Relaxed structures: VNbO4

One point defect at a time was put into VNbO4: Nb-on-V antisite; Nb vacancy; V-on-Nb antisite. The perfect cell has 36 atoms. Its lattice was held, and the atoms relaxed.

A neutral Nb-on-V antisite in VNbO4 (I41md), 36-atom cell, spin-polarized, relaxed in r2SCAN:
36
Lattice="-6.6248 0 0 0 -6.6248 0 -3.3124 -3.3124 9.0319" pbc="T T T"
O -5.294 -6.625 0.027
O -1.331 -6.625 0.027
V -6.625 -3.312 0.021
Nb -6.625 -6.625 1.509
O -3.312 -5.335 1.495
O -6.625 -4.643 1.521
V -3.312 -3.312 1.479
O -6.625 -1.982 1.521
O -3.312 -1.29 1.495
O -5.296 -6.625 2.988
Nb -3.312 -6.625 2.991
O -1.328 -6.625 2.988
O -4.628 -3.312 3.017
O -1.996 -3.312 3.017
Nb -6.625 -3.312 3.097
O -3.312 -7.915 4.502
O -3.312 -5.335 4.502
O -6.625 -4.666 4.475
O -6.625 -1.959 4.475
V -6.625 -6.625 4.551
Nb -3.312 -3.312 4.583
O -7.958 -6.625 6.034
O -5.292 -6.625 6.034
O -8.608 -3.312 5.964
V -6.625 -3.312 5.964
O -4.641 -3.312 5.964
Nb -3.312 -6.625 6.207
O -6.625 -8.619 7.516
O -3.312 -7.987 7.522
O -3.312 -5.262 7.522
O -6.625 -4.63 7.516
V -3.312 -3.312 7.512
Nb -6.625 -6.625 7.618
Nb -6.625 -3.312 8.942
O -7.97 -6.625 8.988
O -5.28 -6.625 8.988

A neutral Nb-on-V antisite in VNbO4 (I41md), 36-atom cell, spin-polarized, relaxed in PBEsol:
36
Lattice="-6.6246 0 0 0 -6.6246 0 -3.3123 -3.3123 8.8311" pbc="T T T"
V -6.625 -3.312 0.015
O -5.293 0 0.001
O -1.332 0 0.001
O -3.312 -5.278 1.449
V -3.312 -3.312 1.436
O -3.312 -1.346 1.449
Nb -6.625 -6.625 1.484
O -6.625 -4.641 1.46
O -6.625 -1.984 1.46
Nb -3.312 -6.625 2.9
O -4.623 -3.312 2.92
O -2.001 -3.312 2.92
O -5.293 -6.625 2.96
O -1.331 -6.625 2.96
Nb -6.625 -3.312 3.027
O -3.312 -7.936 4.42
O -3.312 -5.313 4.42
O -6.625 -4.677 4.4
O -6.625 -1.947 4.4
V -6.625 -6.625 4.463
Nb -3.312 -3.312 4.489
V -6.625 -3.312 5.847
O -7.963 -6.625 5.866
O -5.286 -6.625 5.866
O -8.581 -3.312 5.876
O -4.668 -3.312 5.876
Nb -3.312 -6.625 6.058
O -6.625 -8.601 7.285
O -6.625 -4.648 7.285
V -3.312 -3.312 7.339
O -3.312 -8.003 7.395
Nb -6.625 -6.625 7.444
O -3.312 -5.246 7.395
Nb -6.625 -3.312 8.748
O -7.988 -6.625 8.823
O -5.261 -6.625 8.823

A neutral Nb vacancy in VNbO4 (I41md), 36-atom cell, spin-polarized, relaxed in r2SCAN:
35
Lattice="-6.6248 0 0 0 -6.6248 0 -3.3124 -3.3124 9.0319" pbc="T T T"
O -4.644 -3.29 0.011
O -2.024 -3.288 0
Nb -6.403 -6.741 1.508
O -6.654 -4.652 1.524
V -3.324 -3.038 1.527
O -6.637 -2.045 1.501
O -3.298 -1.377 1.701
O -3.291 -5.207 1.769
V -3.209 -6.431 2.839
O -5.29 -6.618 3.044
O -1.279 -6.616 3.015
Nb -6.619 -3.515 3.04
O -4.647 -3.289 3.027
O -2.005 -3.276 3.04
O -3.324 -7.891 4.507
V -6.686 -6.85 4.507
O -3.299 -5.315 4.491
O -6.635 -4.603 4.55
O -6.632 -1.949 4.469
Nb -3.285 -3.162 4.629
O -7.952 -6.647 5.972
O -5.356 -6.632 5.976
Nb -3.364 -6.49 6.036
O -8.606 -3.296 5.968
O -4.655 -3.303 6.009
V -6.656 -3.502 6.242
O -6.647 -8.623 7.349
O -6.655 -4.719 7.325
O -3.364 -7.909 7.495
O -3.366 -5.242 7.461
Nb -6.656 -6.838 7.612
V -3.556 -3.241 7.71
O -4.596 -9.922 8.994
V -3.338 -6.641 9.006
O -8.764 -3.298 8.985

A neutral V-on-Nb antisite in VNbO4 (I41md), 36-atom cell, spin-polarized, relaxed in r2SCAN:
36
Lattice="-6.6248 0 0 0 -6.6248 0 -3.3124 -3.3124 9.0319" pbc="T T T"
O -5.298 -6.625 0.03
O -1.327 -6.625 0.03
V -3.312 -6.625 0.082
Nb -6.625 -6.625 1.497
O -3.312 -5.275 1.477
O -6.625 -4.614 1.521
V -3.312 -3.312 1.489
O -6.625 -2.011 1.521
O -3.312 -1.349 1.477
V -3.312 -6.625 2.861
O -5.284 -6.625 2.985
O -1.341 -6.625 2.985
O -4.623 -3.312 3.025
O -2.002 -3.312 3.025
Nb -6.625 -3.312 3.104
O -3.312 -7.926 4.486
V -6.625 -6.625 4.482
O -3.312 -5.323 4.486
O -6.625 -4.651 4.499
O -6.625 -1.974 4.499
Nb -3.312 -3.312 4.585
O -7.93 -6.625 6.014
O -5.32 -6.625 6.014
O -8.597 -3.312 5.991
O -4.653 -3.312 5.991
Nb -3.312 -6.625 6.051
V -6.625 -3.312 6.103
O -3.312 -7.967 7.472
O -3.312 -5.283 7.472
O -6.625 -8.642 7.569
Nb -6.625 -6.625 7.605
O -6.625 -4.607 7.569
V -3.312 -3.312 7.566
O -7.978 -6.625 8.993
O -5.271 -6.625 8.993
V -3.312 -6.625 9.026

A neutral V-on-Nb antisite in VNbO4 (I41md), 36-atom cell, spin-polarized, relaxed in PBEsol:
36
Lattice="-6.6246 0 0 0 -6.6246 0 -3.3123 -3.3123 8.8311" pbc="T T T"
V -3.312 -6.625 0.066
V -3.312 -3.312 1.44
Nb -6.625 -6.625 1.475
O -3.312 -5.282 1.453
O -6.625 -4.619 1.454
O -6.625 -2.006 1.454
O -3.312 -1.342 1.453
V -3.312 -6.625 2.795
O -4.629 -3.312 2.918
O -1.996 -3.312 2.918
O -5.279 -6.625 2.961
O -1.345 -6.625 2.961
Nb -6.625 -3.312 3.042
O -3.312 -7.928 4.364
V -6.625 -6.625 4.373
O -3.312 -5.321 4.364
O -6.625 -4.661 4.435
O -6.625 -1.964 4.435
Nb -3.312 -3.312 4.486
O -7.928 -6.625 5.866
O -5.321 -6.625 5.866
Nb -3.312 -6.625 5.921
O -8.591 -3.312 5.875
O -4.658 -3.312 5.875
V -6.625 -3.312 5.971
O -3.312 -7.983 7.329
O -3.312 -5.267 7.329
O -6.625 -8.642 7.381
Nb -6.625 -6.625 7.435
O -6.625 -4.607 7.381
V -3.312 -3.312 7.428
O -7.994 -6.625 8.824
O -5.255 -6.625 8.824
V -3.312 -6.625 8.823
O -8.6 -3.312 8.824
O -4.649 -3.312 8.824
